Tetragonal Mg2Zn2SSe2Te from first principles

This crystal was built from Zn4SSe2Te (I-4; itself made from ZnSe by substitution) by rearranging the S and Se atoms into a pattern of space group I-42m, then making a 2 + 2 superlattice of Zn and Mg (001) planes.

Method
VASP relaxed the cell in PBE, with PBE PAW potentials (Mg, S, Zn, Se, Te), a 450 eV cutoff, Gaussian smearing of 0.02 eV. That geometry also served for the hybrid HSE06@PBE (GPAW) and TASK (GPAW). A copy was also relaxed with the machine-learned potential MACE-MPA-0.

Computing times, on virtual CPUs of a shared server
Method | k-points | One run
PBE (VASP) | 5×5×2 | not given
TASK (GPAW) | 5×5×2 | 13 min on 6 CPUs
HSE06@PBE (GPAW) | 3×3×1 | 3.8 min on 4 CPUs
MACE-MPA-0 | n/a | under 1 s on 1 CPU
One run is the wall time to compute the 16-atom cell from scratch, at fixed geometry with those k-points, plus any analysis of its bands, orbitals and charges, which differs between methods.

Spin-orbit coupling is left out of the properties listed below, though the crystal holds Te. The formation energy's elemental references include the S8 molecule.

Structure
Tetragonal, P-421m (No. 113), with a = 5.903 Å, c = 11.820 Å
Se 2a (0, 0, 0), 2b (0, 0, 1/2)
Mg 4e (0.227, 0.273, 0.3709)
Zn 4e (0.232, 0.732, 0.1179)
S 2c (0, 1/2, 0.2365)
Te 2c (1/2, 0, 0.2397)

Mg has 1 S at 2.47, 2 Se at 2.59 and 1 Te at 2.76 Å; Zn has 1 S at 2.39, 2 Se at 2.51 and 1 Te at 2.66 Å.

Properties
Property | Method and value
Band gap (eV) | PBE gives 1.72, HSE06@PBE gives 2.61, TASK gives 3.42
Formation energy (eV/atom) | PBE gives −0.909, MACE-MPA-0 gives −0.922
Volume per atom (Å³) | PBE gives 25.74, MACE-MPA-0 gives 25.95
Bulk modulus (GPa) | MACE-MPA-0 gives 49
Harmonic-mean electron mass (m_e) | PBE gives 0.152
Harmonic-mean hole mass (m_e) | PBE gives 0.42

In PBE the gap is direct in this ordered cell; the valence edge is mainly Se p and Te p.

Stability
At 0 K, MACE-MPA-0 finds no imaginary vibration in a supercell of 64 atoms.